Computed properties of Mn6Fe6Co2Ni (Cm)

This crystal was built from Mn2Fe2Ni (R3m; itself made from Fe by substitution) by replacing 66.7% of the Ni by Co in an ordered pattern.

How was it computed?
The geometry is from PBEsol (our DFT code, 420 eV cutoff) under symmetry constraints. Single-point runs followed with the hybrid HSE06 (our DFT code).

Computing times, on virtual CPUs of a shared AMD EPYC server
Method | k-points | One run
PBEsol (our DFT code) | 9×9×3 | 95 s on 2 CPUs
r2SCAN (our DFT code) | 9×9×3 | 3.2 min on 1 CPU
HISS (our DFT code) | 9×9×3 | 5.1 min on 12 CPUs
HSE06 (our DFT code) | 9×9×3 | 5.4 min on 12 CPUs
RPA@r2SCAN (VASP) | n/a | not given
One run is the wall time to compute the 15-atom cell from scratch, at fixed geometry with those k-points, plus any analysis of its bands, orbitals and charges, which differs between methods. The RPA's time for a cell covers about twenty starts of its program, on the primitive cell and several k-meshes, which count as one run.

The properties listed below are for a state with no moment on Co, Fe, Mn or Ni. The formation energy's elemental references include antiferromagnetic fcc Mn. HSE06 tends to make a metal's bands too wide and its moments too large, so a GGA is often nearer to measurement. The density of states is a broadened average over interpolated bands, and can be 20% or more from the value at the Fermi level itself.

Where are the atoms?
data_Mn6Fe6Co2Ni
_symmetry_space_group_name_H-M 'Cm'
_symmetry_Int_Tables_number 8
_cell_length_a 4.198
_cell_length_b 7.267
_cell_length_c 10.019
_cell_angle_alpha 90
_cell_angle_beta 98.09
_cell_angle_gamma 90
loop_
_atom_site_label
_atom_site_fract_x
_atom_site_fract_y
_atom_site_fract_z
Mn1 0.0996 0.167 0.797
Mn2 0.5982 0 0.7961
Mn3 0.3955 0 0.1973
Mn4 0.4008 0.3316 0.1972
Fe1 0.0011 0 0.0029
Fe2 0.0006 0.3332 0.0023
Fe3 0.1997 0.3316 0.6041
Fe4 0.2047 0 0.6041
Co1 0.2996 0.1666 0.399
Ni1 0.8 0 0.4003

What does the calculation predict?
Method | Formation energy (eV/atom) | Volume per atom (Å³) | Density of states within 0.4 eV of E_F (states/eV per atom)
PBEsol | 0.025 | 10.09 | 1.49
HSE06 | n/a | n/a | 0.94

It has no band gap in PBEsol, and the states at the Fermi level are mainly Fe d and Mn d. It has none in HISS or HSE06 either. The force field MEAM disagrees on the volume per atom, giving 11.86 Å³. The machine-learned potential MACE-MPA-0 disagrees on the volume per atom, giving 10.83 Å³.

What is known of its stability?
At 0 K, the machine-learned potential MACE-MPA-0 finds no imaginary vibration in a supercell of 60 atoms. In PBEsol it is unstable against its elements. The RPA's numerical error is about 5 meV per atom in a crystal with a clear gap and 15 in one without, or at times three times that, so it doesn't resolve smaller differences. Its formation energies count from magnetic elements whose own energies can be 0.1 to 0.2 eV per atom off. In RPA@r2SCAN (VASP), at the PBEsol geometry and so with some strain energy, this crystal's formation energy from the elements is 0.169 eV/atom, and its energy of mixing from Mn2Fe2Ni and Mn2Fe2Co in the R3m structure is 7.3 meV/atom.